Relaxed structures: ScInTe2

In ScInTe2, a fraction x of the Sc atoms was replaced by La. Every composition used one cell of 12 atoms with 3 of these sites, and the atoms and the lattice relaxed.

ScInTe2 (Cm), relaxed in r2SCAN (our DFT code):
{"group": "Cm", "cell": {"a": 7.269, "b": 4.196, "c": 8.519, "beta": 106.51}, "sites": [["In", "2a", 0.1675, 0, 0.5024], ["Sc", "2a", 0.5, 0.5, 0], ["Te", "2a", 0.0988, 0.5, 0.7962], ["Te", "2a", 0.4025, 0, 0.2076]]}

ScInTe2 (Cm), relaxed in PBEsol (our DFT code):
{"group": "Cm", "cell": {"a": 7.086, "b": 4.091, "c": 8.388, "beta": 106.28}, "sites": [["In", "2a", 0.1674, 0, 0.5017], ["Sc", "2a", 0, 0, 0.0003], ["Te", "2a", 0.0973, 0.5, 0.7913], ["Te", "2a", 0.404, 0, 0.2128]]}

ScInTe2 (Cm), relaxed in r2SCAN+SOC (our DFT code):
{"group": "Cm", "cell": {"a": 7.267, "b": 4.195, "c": 8.519, "beta": 106.49}, "sites": [["In", "2a", 0.1675, 0, 0.5023], ["Sc", "2a", 0.5, 0.5, 0], ["Te", "2a", 0.0988, 0.5, 0.7962], ["Te", "2a", 0.4025, 0, 0.2077]]}

ScInTe2 (started in Cm), relaxed in HSE06 (our DFT code):
{"group": "R3m", "cell": {"a": 4.191, "c": 24.587}, "sites": [["In", "3a", 0, 0, 0.1673], ["Sc", "3a", 0, 0, 0], ["Te", "3a", 0, 0, 0.4019], ["Te", "3a", 0, 0, 0.5994]]}

ScInTe2 (Cm), relaxed in LDA (CP2K):
{"group": "Cm", "cell": {"a": 7.042, "b": 4.065, "c": 8.309, "beta": 106.35}, "sites": [["In", "2a", 0.1674, 0, 0.5019], ["Sc", "2a", 0, 0, 0.0003], ["Te", "2a", 0.0972, 0.5, 0.7912], ["Te", "2a", 0.404, 0, 0.2127]]}

LaSc2In3Te6 (Cm), relaxed in PBEsol (our DFT code):
{"group": "Cm", "cell": {"a": 7.365, "b": 12.762, "c": 8.387, "beta": 107.08}, "sites": [["In", "2a", 0.1516, 0, 0.5068], ["In", "4b", 0.1756, 0.3401, 0.5057], ["La", "2a", 0.0018, 0, 0.0101], ["Sc", "4b", 0.4999, 0.1666, 0.9965], ["Te", "2a", 0.0705, 0.5, 0.7825], ["Te", "2a", 0.4328, 0, 0.2143], ["Te", "4b", 0.1068, 0.177, 0.7836], ["Te", "4b", 0.3924, 0.3166, 0.2165]]}

LaSc2In3Te6 (Cm), relaxed in r2SCAN+SOC (our DFT code):
{"group": "Cm", "cell": {"a": 7.552, "b": 13.064, "c": 8.557, "beta": 107.29}, "sites": [["In", "2a", 0.1633, 0, 0.5345], ["In", "4b", 0.1703, 0.3373, 0.4966], ["La", "2a", 0.0048, 0, 0.0167], ["Sc", "4b", 0.4983, 0.1664, 0.9938], ["Te", "2a", 0.077, 0.5, 0.7872], ["Te", "2a", 0.4351, 0, 0.2068], ["Te", "4b", 0.1065, 0.1751, 0.7877], ["Te", "4b", 0.3878, 0.3155, 0.2084]]}

LaSc2In3Te6 (Cm), relaxed in HSE06 (our DFT code):
{"group": "Cm", "cell": {"a": 7.536, "b": 13.033, "c": 8.59, "beta": 107.26}, "sites": [["In", "2a", 0.1572, 0, 0.5286], ["In", "4b", 0.1728, 0.3389, 0.4985], ["La", "2a", 0.0028, 0, 0.011], ["Sc", "4b", 0.4991, 0.1664, 0.9957], ["Te", "2a", 0.0741, 0.5, 0.7893], ["Te", "2a", 0.4318, 0, 0.2055], ["Te", "4b", 0.1087, 0.1768, 0.79], ["Te", "4b", 0.3896, 0.3166, 0.2076]]}

LaSc2In3Te6 (Cm), relaxed in LDA (CP2K):
{"group": "Cm", "cell": {"a": 7.314, "b": 12.675, "c": 8.314, "beta": 107.1}, "sites": [["In", "2a", 0.1508, 0, 0.5049], ["In", "4b", 0.1763, 0.3404, 0.507], ["La", "2a", 0.002, 0, 0.011], ["Sc", "4b", 0.4999, 0.1666, 0.9963], ["Te", "2a", 0.0696, 0.5, 0.7814], ["Te", "2a", 0.4346, 0, 0.2149], ["Te", "4b", 0.1067, 0.1772, 0.7825], ["Te", "4b", 0.3917, 0.3159, 0.2172]]}

La2ScIn3Te6 (Cm), relaxed in PBEsol (our DFT code):
{"group": "Cm", "cell": {"a": 7.621, "b": 13.199, "c": 8.405, "beta": 107.65}, "sites": [["In", "2a", 0.0104, 0.5, 0.5076], ["In", "4b", 0.4982, 0.3294, 0.5073], ["La", "4b", 0.3351, 0.3331, 0.006], ["Sc", "2a", 0.3317, 0, 0.993], ["Te", "2a", 0.2148, 0.5, 0.2202], ["Te", "2a", 0.4481, 0.5, 0.7759], ["Te", "4b", 0.2533, 0.1518, 0.2212], ["Te", "4b", 0.4139, 0.1567, 0.7763]]}

La2ScIn3Te6 (Cm), relaxed in HSE06 (our DFT code):
{"group": "Cm", "cell": {"a": 7.786, "b": 13.466, "c": 8.624, "beta": 107.66}, "sites": [["In", "2a", 0.1619, 0, 0.5039], ["In", "4b", 0.1645, 0.3296, 0.4811], ["La", "4b", 0.3321, 0.3332, 0.9957], ["Sc", "2a", 0.335, 0, 0.006], ["Te", "2a", 0.2154, 0.5, 0.2178], ["Te", "2a", 0.4543, 0.5, 0.7887], ["Te", "4b", 0.2508, 0.1568, 0.2179], ["Te", "4b", 0.4163, 0.1524, 0.7879]]}

LaInTe2 (R3m), relaxed in HSE06 (our DFT code):
{"group": "R3m", "cell": {"a": 4.613, "c": 24.812}, "sites": [["In", "3a", 0, 0, 0.1705], ["La", "3a", 0, 0, 0.0003], ["Te", "3a", 0, 0, 0.4063], ["Te", "3a", 0, 0, 0.5916]]}

LaInTe2 (R3m), relaxed in LDA (CP2K):
{"group": "R3m", "cell": {"a": 4.478, "c": 24.182}, "sites": [["In", "3a", 0, 0, 0.1693], ["La", "3a", 0, 0, 0.0004], ["Te", "3a", 0, 0, 0.4098], ["Te", "3a", 0, 0, 0.5892]]}
